Relaxed structures: CuSi2P3

Biaxial strain was applied to CuSi2P3 in the (100) plane. Positive strain is tensile. Indices refer to the conventional cell of the ordered crystal (Imm2). The atoms and the rest of the lattice relaxed, so that the only stress is the imposed one.

CuSi2P3 (Imm2), relaxed in mBEEF (VASP):
{"group": "Imm2", "cell": {"a": 3.662, "b": 10.991, "c": 5.285}, "sites": [["Cu", "2a", 0, 0, 0.0012], ["P", "2b", 0, 0.5, 0.2492], ["P", "4d", 0, 0.1677, 0.2535], ["Si", "4d", 0, 0.3365, 0.0107]]}

CuSi2P3 (Imm2), -1% biaxial strain in the (100) plane, relaxed in r2SCAN (VASP):
{"group": "Imm2", "cell": {"a": 3.702, "b": 10.911, "c": 5.217}, "sites": [["Cu", "2a", 0, 0, 0.9984], ["P", "2b", 0, 0.5, 0.2547], ["P", "4d", 0, 0.1663, 0.253], ["Si", "4d", 0, 0.3363, 0.0098]]}

CuSi2P3 (Imm2), -1% biaxial strain in the (100) plane, relaxed in PBEsol (VASP):
{"group": "Imm2", "cell": {"a": 3.71, "b": 10.897, "c": 5.187}, "sites": [["Cu", "2a", 0, 0, 0.0032], ["P", "2b", 0, 0.5, 0.7417], ["P", "4d", 0, 0.1652, 0.7475], ["Si", "4d", 0, 0.336, 0.9907]]}

CuSi2P3 (Imm2), -1% biaxial strain in the (100) plane, relaxed in mBEEF (VASP):
{"group": "Imm2", "cell": {"a": 3.688, "b": 10.881, "c": 5.231}, "sites": [["Cu", "2a", 0, 0, 0.9973], ["P", "2b", 0, 0.5, 0.2517], ["P", "4d", 0, 0.1671, 0.2547], ["Si", "4d", 0, 0.3361, 0.0102]]}

CuSi2P3 (Imm2), -2% biaxial strain in the (100) plane, relaxed in r2SCAN (VASP):
{"group": "Imm2", "cell": {"a": 3.729, "b": 10.801, "c": 5.164}, "sites": [["Cu", "2a", 0, 0, 0.0044], ["P", "2b", 0, 0.5, 0.7429], ["P", "4d", 0, 0.1659, 0.7456], ["Si", "4d", 0, 0.336, 0.9913]]}

CuSi2P3 (Imm2), -2% biaxial strain in the (100) plane, relaxed in PBEsol (VASP):
{"group": "Imm2", "cell": {"a": 3.739, "b": 10.787, "c": 5.135}, "sites": [["Cu", "2a", 0, 0, 0.9937], ["P", "2b", 0, 0.5, 0.2607], ["P", "4d", 0, 0.1648, 0.2539], ["Si", "4d", 0, 0.3358, 0.0083]]}

CuSi2P3 (Imm2), -2% biaxial strain in the (100) plane, relaxed in mBEEF (VASP):
{"group": "Imm2", "cell": {"a": 3.711, "b": 10.771, "c": 5.178}, "sites": [["Cu", "2a", 0, 0, 0.996], ["P", "2b", 0, 0.5, 0.2541], ["P", "4d", 0, 0.1669, 0.2554], ["Si", "4d", 0, 0.336, 0.0089]]}

CuSi2P3 (Imm2), -3% biaxial strain in the (100) plane, relaxed in r2SCAN (VASP):
{"group": "Imm2", "cell": {"a": 3.757, "b": 10.69, "c": 5.111}, "sites": [["Cu", "2a", 0, 0, 0.9923], ["P", "2b", 0, 0.5, 0.2596], ["P", "4d", 0, 0.1655, 0.2558], ["Si", "4d", 0, 0.3358, 0.0077]]}

CuSi2P3 (Imm2), -3% biaxial strain in the (100) plane, relaxed in PBEsol (VASP):
{"group": "Imm2", "cell": {"a": 3.771, "b": 10.677, "c": 5.083}, "sites": [["Cu", "2a", 0, 0, 0.99], ["P", "2b", 0, 0.5, 0.2632], ["P", "4d", 0, 0.1644, 0.2556], ["Si", "4d", 0, 0.3356, 0.0072]]}

CuSi2P3 (Imm2), -3% biaxial strain in the (100) plane, relaxed in mBEEF (VASP):
{"group": "Imm2", "cell": {"a": 3.739, "b": 10.661, "c": 5.125}, "sites": [["Cu", "2a", 0, 0, 0.9935], ["P", "2b", 0, 0.5, 0.2566], ["P", "4d", 0, 0.1666, 0.2567], ["Si", "4d", 0, 0.3357, 0.0076]]}

CuSi2P3 (Imm2), -3% biaxial strain in the (100) plane, other dimensions held, relaxed in r2SCAN (VASP):
{"group": "Imm2", "cell": {"a": 3.678, "b": 10.69, "c": 5.111}, "sites": [["Cu", "2a", 0, 0, 0.0037], ["P", "2b", 0, 0.5, 0.7421], ["P", "4d", 0, 0.1657, 0.746], ["Si", "4d", 0, 0.336, 0.9917]]}

CuSi2P3 (Imm2), -3% biaxial strain in the (100) plane, other dimensions held, relaxed in PBEsol (VASP):
{"group": "Imm2", "cell": {"a": 3.683, "b": 10.677, "c": 5.083}, "sites": [["Cu", "2a", 0, 0, 0.0053], ["P", "2b", 0, 0.5, 0.7389], ["P", "4d", 0, 0.1647, 0.7466], ["Si", "4d", 0, 0.3359, 0.9919]]}

CuSi2P3 (Imm2), -3% biaxial strain in the (100) plane, other dimensions held, relaxed in mBEEF (VASP):
{"group": "Imm2", "cell": {"a": 3.663, "b": 10.661, "c": 5.125}, "sites": [["Cu", "2a", 0, 0, 0.9968], ["P", "2b", 0, 0.5, 0.255], ["P", "4d", 0, 0.1666, 0.2551], ["Si", "4d", 0, 0.336, 0.0084]]}
